Relaxed structures: Sc2RuSn

Films of Sc2RuSn with (110) faces were cut to different thicknesses. Each has the bulk's composition, and bare surfaces. Indices refer to the conventional cell of the ordered crystal (P4/mmm). The in-plane lattice was held at the bulk's, and all atoms relaxed.

Sc2RuSn (P4/mmm), relaxed in PBEsol:
{"group": "P4/mmm", "cell": {"a": 3.249, "c": 7.194}, "sites": [["Ru", "1c", 0.5, 0.5, 0], ["Sc", "2g", 0, 0, 0.2099], ["Sn", "1d", 0.5, 0.5, 0.5]]}

Sc2RuSn (P4/mmm), relaxed in r2SCAN+SOC:
{"group": "P4/mmm", "cell": {"a": 3.283, "c": 7.245}, "sites": [["Ru", "1c", 0.5, 0.5, 0], ["Sc", "2g", 0, 0, 0.2099], ["Sn", "1d", 0.5, 0.5, 0.5]]}

The (110) surface of Sc2RuSn (P4/mmm), 4.5 Å film, relaxed in r2SCAN:
8
Lattice="7.4748 0 0 0 4.5852 0 0 0 15.2652" pbc="T T F"
Sn 3.737 0 6.531
Sc 1.496 2.293 6.489
Sc 5.978 2.293 6.489
Ru 0 0 6.679
Ru 0 2.293 8.587
Sn 3.737 2.293 8.734
Sc 1.496 0 8.776
Sc 5.978 0 8.776

The (110) surface of Sc2RuSn (P4/mmm), 4.5 Å film, relaxed in PBEsol:
8
Lattice="7.4355 0 0 0 4.5342 0 0 0 15.2652" pbc="T T F"
Sn 3.718 0 6.535
Sc 1.493 2.267 6.492
Sc 5.943 2.267 6.492
Ru 0 0 6.691
Ru 0 2.267 8.575
Sn 3.718 2.267 8.73
Sc 1.493 0 8.773
Sc 5.943 0 8.773

The (110) surface of Sc2RuSn (P4/mmm), 4.5 Å film, relaxed in r2SCAN+SOC:
8
Lattice="7.4652 0 0 0 4.5865 0 0 0 15.2652" pbc="T T F"
Sn 3.733 0 6.524
Sc 1.498 2.293 6.488
Sc 5.967 2.293 6.488
Ru 0 0 6.678
Ru 0 2.293 8.587
Sn 3.733 2.293 8.741
Sc 1.498 0 8.777
Sc 5.967 0 8.777

The (110) surface of Sc2RuSn (P4/mmm), 6.8 Å film, relaxed in r2SCAN:
12
Lattice="7.4748 0 0 0 4.5852 0 0 0 17.5305" pbc="T T F"
Sn 3.737 0 6.295
Sc 1.565 2.293 6.466
Sc 5.91 2.293 6.466
Ru 0 0 6.663
Sc 1.558 0 8.765
Sc 5.917 0 8.765
Ru 0 2.293 8.765
Sn 3.737 2.293 8.765
Ru 0 0 10.867
Sc 1.565 2.293 11.065
Sc 5.91 2.293 11.065
Sn 3.737 0 11.235

The (110) surface of Sc2RuSn (P4/mmm), 6.8 Å film, relaxed in PBEsol:
12
Lattice="7.4355 0 0 0 4.5342 0 0 0 17.5305" pbc="T T F"
Sn 3.718 0 6.333
Sc 1.547 2.267 6.482
Sc 5.889 2.267 6.482
Ru 0 0 6.686
Sc 1.557 0 8.765
Sc 5.879 0 8.765
Ru 0 2.267 8.765
Sn 3.718 2.267 8.765
Ru 0 0 10.844
Sc 1.547 2.267 11.048
Sc 5.889 2.267 11.048
Sn 3.718 0 11.197

The (110) surface of Sc2RuSn (P4/mmm), 6.8 Å film, relaxed in r2SCAN+SOC:
12
Lattice="7.4652 0 0 0 4.5865 0 0 0 17.5305" pbc="T T F"
Sn 3.733 0 6.292
Sc 1.564 2.293 6.465
Sc 5.901 2.293 6.465
Ru 0 0 6.662
Sc 1.559 0 8.765
Sc 5.907 0 8.765
Ru 0 2.293 8.765
Sn 3.733 2.293 8.765
Ru 0 0 10.868
Sc 1.564 2.293 11.065
Sc 5.901 2.293 11.065
Sn 3.733 0 11.238

The (110) surface of Sc2RuSn (P4/mmm), 9.1 Å film, relaxed in r2SCAN:
16
Lattice="7.4748 0 0 0 4.5852 0 0 0 19.7957" pbc="T T F"
Sn 3.737 0 6.268
Sc 1.559 2.293 6.448
Sc 5.915 2.293 6.448
Ru 0 0 6.673
Sc 1.555 0 8.737
Sc 5.919 0 8.737
Ru 0 2.293 8.746
Sn 3.737 2.293 8.706
Ru 0 0 11.05
Sn 3.737 0 11.089
Sc 1.555 2.293 11.058
Sc 5.919 2.293 11.058
Ru 0 2.293 13.122
Sc 1.559 0 13.348
Sc 5.915 0 13.348
Sn 3.737 2.293 13.528

The (110) surface of Sc2RuSn (P4/mmm), 9.1 Å film, relaxed in PBEsol:
16
Lattice="7.4355 0 0 0 4.5342 0 0 0 19.7957" pbc="T T F"
Sn 3.718 0 6.358
Sc 1.528 2.267 6.476
Sc 5.907 2.267 6.476
Ru 0 0 6.713
Sn 3.718 2.267 8.707
Sc 1.551 0 8.758
Sc 5.884 0 8.758
Ru 0 2.267 8.756
Ru 0 0 11.04
Sc 1.551 2.267 11.037
Sc 5.884 2.267 11.037
Sn 3.718 0 11.089
Ru 0 2.267 13.082
Sc 1.528 0 13.32
Sc 5.907 0 13.32
Sn 3.718 2.267 13.438

The (110) surface of Sc2RuSn (P4/mmm), 9.1 Å film, relaxed in r2SCAN+SOC:
16
Lattice="7.4652 0 0 0 4.5865 0 0 0 19.7957" pbc="T T F"
Sn 3.733 0 6.255
Sc 1.563 2.293 6.447
Sc 5.903 2.293 6.447
Ru 0 0 6.672
Sc 1.556 0 8.736
Sc 5.909 0 8.736
Ru 0 2.293 8.747
Sn 3.733 2.293 8.707
Ru 0 0 11.049
Sn 3.733 0 11.089
Sc 1.556 2.293 11.06
Sc 5.909 2.293 11.06
Ru 0 2.293 13.124
Sc 1.563 0 13.349
Sc 5.903 0 13.349
Sn 3.733 2.293 13.54
